Crystal record: V2CSn (Ama2)

V2CSn was derived from Si2GeSn (Ama2; itself made from Si by substitution) by replacing Ge by C, then replacing Si by V.

How was it computed?
We optimised the atoms and lattice with plane-wave r2SCAN in VASP, keeping the symmetry. We then ran the hybrid HSE06 (VASP) on the result. For comparison we relaxed it with PBEsol (VASP) and the machine-learned potential MACE-MPA-0.

Computing times, on virtual CPUs of a shared Intel Xeon server
Method | k-points | One run
r2SCAN (VASP) | 12×6×6 | not given
r2SCAN (GPAW) | 12×6×6 | 3.5 min on 8 CPUs
PBEsol (VASP) | 12×6×6 | not given
mTASK (VASP) | 12×6×6 | not given
HSE06 (VASP) | 10×6×6 | not given
MACE-MPA-0 | n/a | under 1 s on 1 CPU
PBEsol+DMFT (w2dynamics) | 12×6×6 | not given
One run is the wall time to compute the 8-atom cell from scratch, at fixed geometry with those k-points, plus any analysis of its bands, orbitals and charges, which differs between methods. HSE06 (VASP) takes its exact exchange from every second k-point along each axis. DMFT's k-points and times are for primitive cells, which can have fewer atoms, and one run covers its bands and all the iterations of its loop.

The cell's proportions changed by 54% as it relaxed. A machine-learned potential finds that this structure, once disturbed, distorts and gains at least 462 meV per atom. The formation energy's elemental references include diamond-cubic C. HSE06 tends to make a metal's bands too wide and its moments too large, so a GGA is often nearer to measurement. The density of states is a broadened average over interpolated bands, and can be 20% or more from the value at the Fermi level itself.

Where are the atoms?
Orthorhombic, Ama2 (No. 40), with a = 3.096 Å, b = 8.605 Å, c = 9.659 Å
V 4b (3/4, 0.117, 0.369), 4b (3/4, 0.148, 0.077)
C 4b (1/4, 0.277, 0.042)
Sn 4b (1/4, 0.351, 0.262)

What does the calculation predict?
Property | r2SCAN | HSE06 | PBEsol | MACE-MPA-0
Formation energy (eV/atom) | 0.547 | n/a | 0.594 | 0.511
Volume per atom (Å³) | 16.08 | n/a | 15.62 | 15.78
Density of states at E_F (states/eV per atom) | 0.71 | 0.39 | 0.87 | n/a

It has no band gap in r2SCAN, and the states at the Fermi level are mainly V d. It has none in HSE06 either. Dynamical mean-field theory (PBEsol+DMFT in w2dynamics; U = 4.9 eV and J = 0.64 eV on V d) describes the paramagnet at 600 K. Such results depend on U and J. The paramagnet is a Fermi liquid. It has a mass enhancement of 1.4 and no large unscreened d moment.

What has been measured?
A sample of this composition has been made, with a cell that fits P63/mmc (quoted by Hadi et al., 2020).

What is known of its stability?
At 0 K, MACE-MPA-0 finds it unstable, with imaginary vibration at the zone centre (down to 27i cm⁻¹). In r2SCAN it is unstable against its elements.